Relaxed structures: Ca2Cu2AsSb

In Ca2Cu2AsSb, a fraction x of the Sb atoms was replaced by Bi. Every composition used one cell of 12 atoms with 2 of these sites, and the atoms and the lattice relaxed.

Ca2Cu2AsSb (Amm2), relaxed in r2SCAN (our DFT code):
{"group": "Amm2", "cell": {"a": 8.093, "b": 4.305, "c": 7.455}, "sites": [["As", "2a", 0, 0, 0.3333], ["Ca", "4c", 0.24, 0, 0], ["Cu", "2a", 0, 0, 0.6667], ["Cu", "2b", 0.5, 0, 0.3333], ["Sb", "2b", 0.5, 0, 0.6667]]}

Ca2Cu2AsSb (Amm2), relaxed in PBEsol (our DFT code):
{"group": "Amm2", "cell": {"a": 7.948, "b": 4.277, "c": 7.405}, "sites": [["As", "2a", 0, 0, 0.6667], ["Ca", "4c", 0.2398, 0, 0], ["Cu", "2a", 0, 0, 0.3333], ["Cu", "2b", 0.5, 0, 0.6667], ["Sb", "2b", 0.5, 0, 0.3333]]}

Ca2Cu2AsSb (Amm2), relaxed in r2SCAN+SOC (our DFT code):
{"group": "Amm2", "cell": {"a": 8.092, "b": 4.305, "c": 7.454}, "sites": [["As", "2a", 0, 0, 0.6667], ["Ca", "4c", 0.24, 0, 0], ["Cu", "2a", 0, 0, 0.3333], ["Cu", "2b", 0.5, 0, 0.6667], ["Sb", "2b", 0.5, 0, 0.3333]]}

Ca2Cu2AsSb (started in Amm2), relaxed in HSE06 (our DFT code):
{"group": "P-6m2", "cell": {"a": 4.343, "c": 8.057}, "sites": [["As", "1c", "1/3", "2/3", 0], ["Ca", "2g", 0, 0, 0.2405], ["Cu", "1d", "1/3", "2/3", 0.5], ["Cu", "1e", "2/3", "1/3", 0], ["Sb", "1f", "2/3", "1/3", 0.5]]}

Ca2Cu2AsSb (started in Amm2), relaxed in HSEsol (our DFT code):
{"group": "P-6m2", "cell": {"a": 4.296, "c": 7.949}, "sites": [["As", "1c", "1/3", "2/3", 0], ["Ca", "2g", 0, 0, 0.2404], ["Cu", "1d", "1/3", "2/3", 0.5], ["Cu", "1e", "2/3", "1/3", 0], ["Sb", "1f", "2/3", "1/3", 0.5]]}

Ca2Cu2AsSb (Amm2), relaxed in optB88-vdW (CP2K):
{"group": "Amm2", "cell": {"a": 8.036, "b": 4.383, "c": 7.586}, "sites": [["As", "2a", 0, 0, 0.3334], ["Ca", "4c", 0.2399, 0, 0.9999], ["Cu", "2a", 0, 0, 0.667], ["Cu", "2b", 0.5, 0, 0.3332], ["Sb", "2b", 0.5, 0, 0.6666]]}

Ca4Cu4As2BiSb (Imm2), relaxed in PBEsol (our DFT code):
{"group": "Imm2", "cell": {"a": 4.311, "b": 15.91, "c": 7.47}, "sites": [["As", "4d", 0, 0.2496, 0.3333], ["Bi", "2b", 0, 0.5, 0.6652], ["Ca", "4d", 0, 0.1316, 0.997], ["Ca", "4d", 0, 0.3693, 0.0027], ["Cu", "2a", 0, 0, 0.341], ["Cu", "2b", 0, 0.5, 0.3262], ["Cu", "4d", 0, 0.2514, 0.6667], ["Sb", "2a", 0, 0, 0.6683]]}

Ca4Cu4As2BiSb (Imm2), relaxed in r2SCAN+SOC (our DFT code):
{"group": "Imm2", "cell": {"a": 4.336, "b": 16.213, "c": 7.512}, "sites": [["As", "4d", 0, 0.2498, 0.6667], ["Bi", "2b", 0, 0.5, 0.3348], ["Ca", "4d", 0, 0.1313, 0.0023], ["Ca", "4d", 0, 0.3695, 0.9979], ["Cu", "2a", 0, 0, 0.6591], ["Cu", "2b", 0, 0.5, 0.674], ["Cu", "4d", 0, 0.251, 0.3333], ["Sb", "2a", 0, 0, 0.3317]]}

Ca4Cu4As2BiSb (Imm2), relaxed in HSE06 (our DFT code):
{"group": "Imm2", "cell": {"a": 4.376, "b": 16.149, "c": 7.581}, "sites": [["As", "4d", 0, 0.2498, 0.3333], ["Bi", "2b", 0, 0.5, 0.6654], ["Ca", "4d", 0, 0.1308, 0.9975], ["Ca", "4d", 0, 0.3697, 0.0023], ["Cu", "2a", 0, 0, 0.3405], ["Cu", "2b", 0, 0.5, 0.3264], ["Cu", "4d", 0, 0.2513, 0.6667], ["Sb", "2a", 0, 0, 0.6681]]}

Ca4Cu4As2BiSb (Imm2), relaxed in HSEsol (our DFT code):
{"group": "Imm2", "cell": {"a": 4.327, "b": 15.926, "c": 7.498}, "sites": [["As", "4d", 0, 0.2498, 0.6667], ["Bi", "2b", 0, 0.5, 0.3346], ["Ca", "4d", 0, 0.1309, 0.0024], ["Ca", "4d", 0, 0.3697, 0.9978], ["Cu", "2a", 0, 0, 0.6597], ["Cu", "2b", 0, 0.5, 0.6734], ["Cu", "4d", 0, 0.2513, 0.3334], ["Sb", "2a", 0, 0, 0.3319]]}

Ca4Cu4As2BiSb (Imm2), relaxed in optB88-vdW (CP2K):
{"group": "Imm2", "cell": {"a": 4.42, "b": 16.119, "c": 7.648}, "sites": [["As", "4d", 0, 0.2498, 0.3343], ["Bi", "2b", 0, 0.5, 0.6639], ["Ca", "4d", 0, 0.1315, 0.9971], ["Ca", "4d", 0, 0.3693, 0.0027], ["Cu", "2a", 0, 0, 0.3394], ["Cu", "2b", 0, 0.5, 0.324], ["Cu", "4d", 0, 0.2516, 0.6686], ["Sb", "2a", 0, 0, 0.6673]]}

Ca2Cu2AsBi (Amm2), relaxed in r2SCAN (our DFT code):
{"group": "Amm2", "cell": {"a": 8.116, "b": 4.376, "c": 7.573}, "sites": [["As", "2a", 0, 0, 0.3333], ["Bi", "2b", 0.5, 0, 0.6667], ["Ca", "4c", 0.2365, 0, 0], ["Cu", "2a", 0, 0, 0.6668], ["Cu", "2b", 0.5, 0, 0.3332]]}

Ca2Cu2AsBi (Amm2), relaxed in PBEsol (our DFT code):
{"group": "Amm2", "cell": {"a": 7.966, "b": 4.348, "c": 7.53}, "sites": [["As", "2a", 0, 0, 0.6667], ["Bi", "2b", 0.5, 0, 0.3334], ["Ca", "4c", 0.2357, 0, 0], ["Cu", "2a", 0, 0, 0.3332], ["Cu", "2b", 0.5, 0, 0.6666]]}

Ca2Cu2AsBi (Amm2), relaxed in HSE06 (our DFT code):
{"group": "Amm2", "cell": {"a": 8.089, "b": 4.411, "c": 7.637}, "sites": [["As", "2a", 0, 0, 0.6666], ["Bi", "2b", 0.5, 0, 0.3333], ["Ca", "4c", 0.2374, 0, 0], ["Cu", "2a", 0, 0, 0.3333], ["Cu", "2b", 0.5, 0, 0.6667]]}

Ca2Cu2AsBi (Amm2), relaxed in HSEsol (our DFT code):
{"group": "Amm2", "cell": {"a": 7.976, "b": 4.362, "c": 7.552}, "sites": [["As", "2a", 0, 0, 0.6666], ["Bi", "2b", 0.5, 0, 0.3333], ["Ca", "4c", 0.2373, 0, 0], ["Cu", "2a", 0, 0, 0.3333], ["Cu", "2b", 0.5, 0, 0.6667]]}

Ca2Cu2AsBi (Amm2), relaxed in optB88-vdW (CP2K):
{"group": "Amm2", "cell": {"a": 8.088, "b": 4.457, "c": 7.711}, "sites": [["As", "2a", 0, 0, 0.3333], ["Bi", "2b", 0.5, 0, 0.6667], ["Ca", "4c", 0.2356, 0, 0], ["Cu", "2a", 0, 0, 0.6667], ["Cu", "2b", 0.5, 0, 0.3332]]}
